Relaxed structures: Ba2TaRuO6

In Ba2TaRuO6, every Ru atom was replaced by Zr, Hf or Os. Each began in the structure of Ba2TaRuO6, and the atoms and the lattice relaxed within its symmetry.

Ba2TaRuO6 (P4/mmm), spin-polarized, relaxed in PBEsol (VASP):
{"group": "P4/mmm", "cell": {"a": 4.043, "c": 8.022}, "sites": [["Ba", "2g", 0, 0, 0.2296], ["O", "2e", 0, 0.5, 0.5], ["O", "2f", 0, 0.5, 0], ["O", "2h", 0.5, 0.5, 0.2557], ["Ru", "1c", 0.5, 0.5, 0], ["Ta", "1d", 0.5, 0.5, 0.5]]}

Ba2TaRuO6 (P4/mmm), spin-polarized, relaxed in rSCAN (GPAW):
{"group": "P4/mmm", "cell": {"a": 4.069, "c": 8.108}, "sites": [["Ba", "2g", 0, 0, 0.2298], ["O", "2e", 0, 0.5, 0.5], ["O", "2f", 0, 0.5, 0], ["O", "2h", 0.5, 0.5, 0.2587], ["Ru", "1c", 0.5, 0.5, 0], ["Ta", "1d", 0.5, 0.5, 0.5]]}

Ba2TaZrO6 (P4/mmm), relaxed in PBEsol (VASP):
{"group": "P4/mmm", "cell": {"a": 4.123, "c": 8.274}, "sites": [["Ba", "2g", 0, 0, 0.2497], ["O", "2e", 0, 0.5, 0.5], ["O", "2f", 0, 0.5, 0], ["O", "2h", 0.5, 0.5, 0.257], ["Ta", "1d", 0.5, 0.5, 0.5], ["Zr", "1c", 0.5, 0.5, 0]]}

Ba2TaHfO6 (P4/mmm), relaxed in PBEsol (VASP):
{"group": "P4/mmm", "cell": {"a": 4.104, "c": 8.237}, "sites": [["Ba", "2g", 0, 0, 0.2497], ["Hf", "1c", 0.5, 0.5, 0], ["O", "2e", 0, 0.5, 0.5], ["O", "2f", 0, 0.5, 0], ["O", "2h", 0.5, 0.5, 0.2539], ["Ta", "1d", 0.5, 0.5, 0.5]]}

Ba2TaOsO6 (P4/mmm), spin-polarized, relaxed in rSCAN (GPAW) (doubtful):
{"group": "P4/mmm", "cell": {"a": 4.077, "c": 8.079}, "sites": [["Ba", "2g", 0, 0, 0.2338], ["O", "2e", 0, 0.5, 0.5], ["O", "2f", 0, 0.5, 0], ["O", "2h", 0.5, 0.5, 0.2569], ["Os", "1c", 0.5, 0.5, 0], ["Ta", "1d", 0.5, 0.5, 0.5]]}

Ba2TaZrO6 (P4/mmm), held on the lattice of Ba2TaRuO6, relaxed in PBEsol (VASP):
{"group": "P4/mmm", "cell": {"a": 4.043, "c": 8.022}, "sites": [["Ba", "2g", 0, 0, 0.2491], ["O", "2e", 0, 0.5, 0.5], ["O", "2f", 0, 0.5, 0], ["O", "2h", 0.5, 0.5, 0.2556], ["Ta", "1d", 0.5, 0.5, 0.5], ["Zr", "1c", 0.5, 0.5, 0]]}
